Relaxed structures: SrLa2SnO6

In SrLa2SnO6, every Sr atom was replaced by Ba or Pb. Each began in the structure of SrLa2SnO6, and the atoms and the lattice relaxed within its symmetry.

SrLa2SnO6 (R3), relaxed in r2SCAN+rVV10 (our DFT code):
{"group": "R3", "cell": {"a": 6.006, "c": 14.883}, "sites": [["La", "3a", 0, 0, 0.2667], ["La", "3a", 0, 0, 0.7661], ["O", "9b", 0.011, 0.3914, 0.2237], ["O", "9b", 0.0719, 0.6796, 0.0656], ["Sn", "3a", 0, 0, 0.4897], ["Sr", "3a", 0, 0, 0.9986]]}

SrLa2SnO6 (R3), relaxed in SCAN+rVV10 (VASP):
{"group": "R3", "cell": {"a": 6.004, "c": 14.92}, "sites": [["La", "3a", 0, 0, 0.2336], ["La", "3a", 0, 0, 0.7327], ["O", "9b", 0.01, 0.737, 0.6013], ["O", "9b", 0.0559, 0.3441, 0.1099], ["Sn", "3a", 0, 0, 0.51], ["Sr", "3a", 0, 0, 0.0011]]}

SrLa2SnO6 (R3), relaxed in HSEsol+SOC (our DFT code):
{"group": "R3", "cell": {"a": 5.948, "c": 14.971}, "sites": [["La", "3a", 0, 0, 0.2693], ["La", "3a", 0, 0, 0.7703], ["O", "9b", 0.01, 0.3894, 0.2221], ["O", "9b", 0.071, 0.6773, 0.065], ["Sn", "3a", 0, 0, 0.489], ["Sr", "3a", 0, 0, 0.9991]]}

SrLa2SnO6 (R3), relaxed in PBEsol+D3 (SIESTA):
{"group": "R3", "cell": {"a": 6.002, "c": 14.965}, "sites": [["La", "3a", 0, 0, 0.269], ["La", "3a", 0, 0, 0.7697], ["O", "9b", 0.0028, 0.3858, 0.223], ["O", "9b", 0.0692, 0.6754, 0.0634], ["Sn", "3a", 0, 0, 0.4904], ["Sr", "3a", 0, 0, 0.0008]]}

BaLa2SnO6 (R3), relaxed in HSE06 (our DFT code):
{"group": "R3", "cell": {"a": 6.072, "c": 15.831}, "sites": [["Ba", "3a", 0, 0, 0.0124], ["La", "3a", 0, 0, 0.2746], ["La", "3a", 0, 0, 0.7841], ["O", "9b", 0.0199, 0.312, 0.548], ["O", "9b", 0.0288, 0.7535, 0.3962], ["Sn", "3a", 0, 0, 0.4854]]}

BaLa2SnO6 (R3), relaxed in r2SCAN+rVV10 (our DFT code):
{"group": "R3", "cell": {"a": 6.095, "c": 15.54}, "sites": [["Ba", "3a", 0, 0, 0.9886], ["La", "3a", 0, 0, 0.2198], ["La", "3a", 0, 0, 0.7275], ["O", "9b", 0.0452, 0.3523, 0.1167], ["O", "9b", 0.0867, 0.6927, 0.2706], ["Sn", "3a", 0, 0, 0.5131]]}

BaLa2SnO6 (R3), relaxed in SCAN+rVV10 (VASP):
{"group": "R3", "cell": {"a": 6.088, "c": 15.578}, "sites": [["Ba", "3a", 0, 0, 0.9881], ["La", "3a", 0, 0, 0.2192], ["La", "3a", 0, 0, 0.7271], ["O", "9b", 0.0433, 0.3521, 0.117], ["O", "9b", 0.0875, 0.6948, 0.2708], ["Sn", "3a", 0, 0, 0.5132]]}

BaLa2SnO6 (R3), relaxed in HSEsol+SOC (our DFT code):
{"group": "R3", "cell": {"a": 6.036, "c": 15.581}, "sites": [["Ba", "3a", 0, 0, 0.0112], ["La", "3a", 0, 0, 0.2737], ["La", "3a", 0, 0, 0.7824], ["O", "9b", 0.0195, 0.3769, 0.2157], ["O", "9b", 0.0266, 0.753, 0.3961], ["Sn", "3a", 0, 0, 0.4862]]}

BaLa2SnO6 (R3), relaxed in PBEsol+D3 (SIESTA):
{"group": "R3", "cell": {"a": 6.091, "c": 15.563}, "sites": [["Ba", "3a", 0, 0, 0.9874], ["La", "3a", 0, 0, 0.2186], ["La", "3a", 0, 0, 0.7266], ["O", "9b", 0.0409, 0.3443, 0.1162], ["O", "9b", 0.0872, 0.6957, 0.2725], ["Sn", "3a", 0, 0, 0.5123]]}

PbLa2SnO6 (R3), relaxed in SCAN+rVV10 (VASP):
{"group": "R3", "cell": {"a": 6.017, "c": 15.259}, "sites": [["La", "3a", 0, 0, 0.2249], ["La", "3a", 0, 0, 0.7302], ["O", "9b", 0.001, 0.7339, 0.6022], ["O", "9b", 0.0492, 0.3476, 0.1142], ["Pb", "3a", 0, 0, 0.9954], ["Sn", "3a", 0, 0, 0.5111]]}

PbLa2SnO6 (R3), relaxed in HSEsol+SOC (our DFT code):
{"group": "R3", "cell": {"a": 5.94, "c": 15.588}, "sites": [["La", "3a", 0, 0, 0.2175], ["La", "3a", 0, 0, 0.7276], ["O", "9b", 0.0044, 0.7331, 0.6022], ["O", "9b", 0.0455, 0.3511, 0.1177], ["Pb", "3a", 0, 0, 0.9929], ["Sn", "3a", 0, 0, 0.5133]]}

PbLa2SnO6 (R3), relaxed in PBEsol+D3 (SIESTA):
{"group": "R3", "cell": {"a": 6.033, "c": 15.274}, "sites": [["La", "3a", 0, 0, 0.2237], ["La", "3a", 0, 0, 0.729], ["O", "9b", 0.0466, 0.3402, 0.1136], ["O", "9b", 0.0686, 0.6698, 0.2706], ["Pb", "3a", 0, 0, 0.9953], ["Sn", "3a", 0, 0, 0.5102]]}

BaLa2SnO6 (R3), held on the lattice of SrLa2SnO6, relaxed in HSE06 (our DFT code):
{"group": "R3", "cell": {"a": 5.985, "c": 15.219}, "sites": [["Ba", "3a", 0, 0, 0.9893], ["La", "3a", 0, 0, 0.2214], ["La", "3a", 0, 0, 0.7291], ["O", "9b", 0.0472, 0.3499, 0.1153], ["O", "9b", 0.085, 0.6902, 0.2709], ["Sn", "3a", 0, 0, 0.5124]]}

BaLa2SnO6 (R3), held on the lattice of SrLa2SnO6, relaxed in PBEsol (our DFT code):
{"group": "R3", "cell": {"a": 5.98, "c": 15.056}, "sites": [["Ba", "3a", 0, 0, 0.9882], ["La", "3a", 0, 0, 0.2224], ["La", "3a", 0, 0, 0.7299], ["O", "9b", 0.047, 0.3456, 0.1142], ["O", "9b", 0.0857, 0.6912, 0.2721], ["Sn", "3a", 0, 0, 0.5115]]}

BaLa2SnO6 (R3), held on the lattice of SrLa2SnO6, relaxed in r2SCAN (our DFT code):
{"group": "R3", "cell": {"a": 6.012, "c": 15.073}, "sites": [["Ba", "3a", 0, 0, 0.0115], ["La", "3a", 0, 0, 0.2692], ["La", "3a", 0, 0, 0.776], ["O", "9b", 0.0156, 0.3829, 0.2191], ["O", "9b", 0.0229, 0.7526, 0.3956], ["Sn", "3a", 0, 0, 0.4884]]}

BaLa2SnO6 (R3), held on the lattice of SrLa2SnO6, relaxed in r2SCAN+rVV10 (our DFT code):
{"group": "R3", "cell": {"a": 6.005, "c": 14.887}, "sites": [["Ba", "3a", 0, 0, 0.0122], ["La", "3a", 0, 0, 0.2678], ["La", "3a", 0, 0, 0.7739], ["O", "9b", 0.0143, 0.3845, 0.2201], ["O", "9b", 0.022, 0.7528, 0.3953], ["Sn", "3a", 0, 0, 0.4891]]}

BaLa2SnO6 (R3), held on the lattice of SrLa2SnO6, relaxed in SCAN+rVV10 (VASP):
{"group": "R3", "cell": {"a": 6.004, "c": 14.923}, "sites": [["Ba", "3a", 0, 0, 0.0123], ["La", "3a", 0, 0, 0.2684], ["La", "3a", 0, 0, 0.7742], ["O", "9b", 0.0139, 0.3825, 0.2198], ["O", "9b", 0.0235, 0.7532, 0.3952], ["Sn", "3a", 0, 0, 0.4894]]}

BaLa2SnO6 (R3), held on the lattice of SrLa2SnO6, relaxed in HSEsol+SOC (our DFT code):
{"group": "R3", "cell": {"a": 5.948, "c": 14.973}, "sites": [["Ba", "3a", 0, 0, 0.011], ["La", "3a", 0, 0, 0.2696], ["La", "3a", 0, 0, 0.7768], ["O", "9b", 0.015, 0.3826, 0.219], ["O", "9b", 0.0224, 0.752, 0.3955], ["Sn", "3a", 0, 0, 0.4883]]}

BaLa2SnO6 (R3), held on the lattice of SrLa2SnO6, relaxed in PBEsol+D3 (SIESTA):
{"group": "R3", "cell": {"a": 6.002, "c": 14.964}, "sites": [["Ba", "3a", 0, 0, 0.0141], ["La", "3a", 0, 0, 0.2688], ["La", "3a", 0, 0, 0.7764], ["O", "9b", 0.0069, 0.3801, 0.2201], ["O", "9b", 0.0262, 0.7541, 0.3932], ["Sn", "3a", 0, 0, 0.4897]]}
